Relaxed structures: NbTaV2O8

Biaxial strain was applied to NbTaV2O8 in the (001) plane. Positive strain is tensile. Indices refer to the conventional cell of the ordered crystal (Pm). The atoms and the rest of the lattice relaxed, so that the only stress is the imposed one.

NbTaV2O8 (Pm), +0.5% biaxial strain in the (001) plane, spin-polarized, relaxed in PBE (VASP):
{"group": "Pm", "cell": {"a": 4.75, "b": 3.05, "c": 9.418, "beta": 90.48}, "sites": [["Nb", "1a", 0.0189, 0, 0.9823], ["O", "1a", 0.2993, 0, 0.8464], ["O", "1a", 0.3031, 0, 0.3499], ["O", "1a", 0.6862, 0, 0.1536], ["O", "1a", 0.6962, 0, 0.6488], ["O", "1b", 0.1911, 0.5, 0.101], ["O", "1b", 0.195, 0.5, 0.6012], ["O", "1b", 0.795, 0.5, 0.9003], ["O", "1b", 0.8014, 0.5, 0.403], ["Ta", "1b", 0.5123, 0.5, 0.2633], ["V", "1a", 0.9976, 0, 0.5189], ["V", "1b", 0.5038, 0.5, 0.7312]]}

NbTaV2O8 (Pm), +1% biaxial strain in the (001) plane, spin-polarized, relaxed in PBE (VASP):
{"group": "Pm", "cell": {"a": 4.774, "b": 3.065, "c": 9.362, "beta": 90.47}, "sites": [["Nb", "1a", 0.0187, 0, 0.9824], ["O", "1a", 0.3004, 0, 0.8471], ["O", "1a", 0.3055, 0, 0.3505], ["O", "1a", 0.6843, 0, 0.1529], ["O", "1a", 0.6947, 0, 0.6484], ["O", "1b", 0.1894, 0.5, 0.1014], ["O", "1b", 0.1934, 0.5, 0.6017], ["O", "1b", 0.798, 0.5, 0.8998], ["O", "1b", 0.8023, 0.5, 0.4025], ["Ta", "1b", 0.5124, 0.5, 0.2634], ["V", "1a", 0.9976, 0, 0.5192], ["V", "1b", 0.5034, 0.5, 0.7307]]}

NbTaV2O8 (Pm), +1.5% biaxial strain in the (001) plane, spin-polarized, relaxed in PBE (VASP):
{"group": "Pm", "cell": {"a": 4.797, "b": 3.081, "c": 9.308, "beta": 90.46}, "sites": [["Nb", "1a", 0.0185, 0, 0.9824], ["O", "1a", 0.3013, 0, 0.8476], ["O", "1a", 0.3076, 0, 0.3511], ["O", "1a", 0.6826, 0, 0.1522], ["O", "1a", 0.6934, 0, 0.6481], ["O", "1b", 0.1878, 0.5, 0.1017], ["O", "1b", 0.1919, 0.5, 0.602], ["O", "1b", 0.801, 0.5, 0.8994], ["O", "1b", 0.803, 0.5, 0.4021], ["Ta", "1b", 0.5125, 0.5, 0.2635], ["V", "1a", 0.9975, 0, 0.5195], ["V", "1b", 0.5029, 0.5, 0.7303]]}

NbTaV2O8 (Pm), +1.5% biaxial strain in the (001) plane, other dimensions held, spin-polarized, relaxed in PBE (VASP):
{"group": "Pm", "cell": {"a": 4.797, "b": 3.081, "c": 9.473, "beta": 90.49}, "sites": [["Nb", "1a", 0.0209, 0, 0.9821], ["O", "1a", 0.2989, 0, 0.8471], ["O", "1a", 0.3059, 0, 0.3488], ["O", "1a", 0.6848, 0, 0.1546], ["O", "1a", 0.694, 0, 0.649], ["O", "1b", 0.1906, 0.5, 0.0995], ["O", "1b", 0.1925, 0.5, 0.6012], ["O", "1b", 0.7995, 0.5, 0.403], ["O", "1b", 0.8014, 0.5, 0.9011], ["Ta", "1b", 0.5138, 0.5, 0.2638], ["V", "1a", 0.9959, 0, 0.5198], ["V", "1b", 0.5019, 0.5, 0.7298]]}
